Relaxed structures: In3Cu5O4

In In3Cu5O4, every In atom was replaced by Li, Ag, Au or Tl. Each began in the structure of In3Cu5O4, and the atoms and the lattice relaxed within its symmetry.

Li3Cu5O4 (C2), relaxed in PBEsol (VASP):
{"group": "C2", "cell": {"a": 5.945, "b": 6.056, "c": 8.236, "beta": 92.27}, "sites": [["Cu", "2a", 0, 0.7455, 0], ["Cu", "2b", 0, 0.2415, 0.5], ["Cu", "2b", 0, 0.7473, 0.5], ["Cu", "4c", 0.249, 0.5106, 0.2576], ["Li", "2a", 0, 0.2797, 0], ["Li", "4c", 0.2487, 0.4847, 0.7389], ["O", "4c", 0.2425, 0.2493, 0.369], ["O", "4c", 0.2429, 0.2484, 0.8754]]}

Ag3Cu5O4 (C2), relaxed in r2SCAN (VASP):
{"group": "C2", "cell": {"a": 5.918, "b": 6.641, "c": 9.036, "beta": 93.76}, "sites": [["Ag", "2a", 0, 0.2185, 0], ["Ag", "4c", 0.2319, 0.9967, 0.2645], ["Cu", "2a", 0, 0.71, 0], ["Cu", "2b", 0, 0.288, 0.5], ["Cu", "2b", 0, 0.7892, 0.5], ["Cu", "4c", 0.2299, 0.4998, 0.2598], ["O", "4c", 0.2314, 0.7208, 0.1414], ["O", "4c", 0.238, 0.2798, 0.381]]}

Ag3Cu5O4 (C2), relaxed in PBEsol (VASP):
{"group": "C2", "cell": {"a": 5.834, "b": 6.674, "c": 8.877, "beta": 93.14}, "sites": [["Ag", "2a", 0, 0.2191, 0], ["Ag", "4c", 0.2339, 0.9976, 0.263], ["Cu", "2a", 0, 0.7089, 0], ["Cu", "2b", 0, 0.2882, 0.5], ["Cu", "2b", 0, 0.7896, 0.5], ["Cu", "4c", 0.2322, 0.4992, 0.2587], ["O", "4c", 0.2311, 0.7229, 0.1436], ["O", "4c", 0.2397, 0.2774, 0.3773]]}

Au3Cu5O4 (C2), relaxed in r2SCAN (VASP):
{"group": "C2", "cell": {"a": 6.126, "b": 6.312, "c": 9.055, "beta": 91.84}, "sites": [["Au", "2a", 0, 0.2332, 0], ["Au", "4c", 0.2404, 0.9981, 0.2624], ["Cu", "2a", 0, 0.7284, 0], ["Cu", "2b", 0, 0.2746, 0.5], ["Cu", "2b", 0, 0.7737, 0.5], ["Cu", "4c", 0.2382, 0.4967, 0.2568], ["O", "4c", 0.235, 0.7301, 0.133], ["O", "4c", 0.2447, 0.2702, 0.3859]]}

Au3Cu5O4 (C2), relaxed in PBEsol (VASP):
{"group": "C2", "cell": {"a": 6.055, "b": 6.311, "c": 8.963, "beta": 92.01}, "sites": [["Au", "2a", 0, 0.2332, 0], ["Au", "4c", 0.24, 0.9986, 0.2616], ["Cu", "2a", 0, 0.7263, 0], ["Cu", "2b", 0, 0.2757, 0.5], ["Cu", "2b", 0, 0.7758, 0.5], ["Cu", "4c", 0.2368, 0.496, 0.256], ["O", "4c", 0.2356, 0.7304, 0.1342], ["O", "4c", 0.2441, 0.2696, 0.3843]]}

Tl3Cu5O4 (C2), relaxed in r2SCAN (VASP):
{"group": "C2", "cell": {"a": 6.159, "b": 7.931, "c": 9.01, "beta": 99.4}, "sites": [["Cu", "2a", 0, 0.6664, 0], ["Cu", "2b", 0, 0.31, 0.5], ["Cu", "2b", 0, 0.809, 0.5], ["Cu", "4c", 0.2129, 0.4945, 0.2778], ["O", "4c", 0.2162, 0.6784, 0.1613], ["O", "4c", 0.2238, 0.3024, 0.3914], ["Tl", "2a", 0, 0.2939, 0], ["Tl", "4c", 0.1958, 0.985, 0.2587]]}

Tl3Cu5O4 (C2), relaxed in PBEsol (VASP):
{"group": "C2", "cell": {"a": 6.05, "b": 7.948, "c": 8.873, "beta": 98.93}, "sites": [["Cu", "2a", 0, 0.6646, 0], ["Cu", "2b", 0, 0.31, 0.5], ["Cu", "2b", 0, 0.8094, 0.5], ["Cu", "4c", 0.2136, 0.4936, 0.2763], ["O", "4c", 0.218, 0.6796, 0.1627], ["O", "4c", 0.2239, 0.2992, 0.3865], ["Tl", "2a", 0, 0.2955, 0], ["Tl", "4c", 0.1984, 0.9878, 0.2568]]}

Li3Cu5O4 (C2), held on the lattice of In3Cu5O4, relaxed in r2SCAN (VASP):
{"group": "C2", "cell": {"a": 6.144, "b": 7.333, "c": 8.917, "beta": 96.72}, "sites": [["Cu", "2a", 0, 0.6874, 0], ["Cu", "2b", 0, 0.3332, 0.5], ["Cu", "2b", 0, 0.8374, 0.5], ["Cu", "4c", 0.2439, 0.5193, 0.2549], ["Li", "2a", 0, 0.2354, 0], ["Li", "4c", 0.2419, 0.4028, 0.7597], ["O", "4c", 0.2299, 0.3295, 0.3865], ["O", "4c", 0.2343, 0.2017, 0.8843]]}

Li3Cu5O4 (C2), held on the lattice of In3Cu5O4, relaxed in PBEsol (VASP):
{"group": "C2", "cell": {"a": 6.003, "b": 7.403, "c": 8.778, "beta": 96.59}, "sites": [["Cu", "2a", 0, 0.6884, 0], ["Cu", "2b", 0, 0.3253, 0.5], ["Cu", "2b", 0, 0.8323, 0.5], ["Cu", "4c", 0.2443, 0.5198, 0.2563], ["Li", "2a", 0, 0.2411, 0], ["Li", "4c", 0.2475, 0.4093, 0.7594], ["O", "4c", 0.2293, 0.3234, 0.3802], ["O", "4c", 0.2334, 0.2039, 0.88]]}
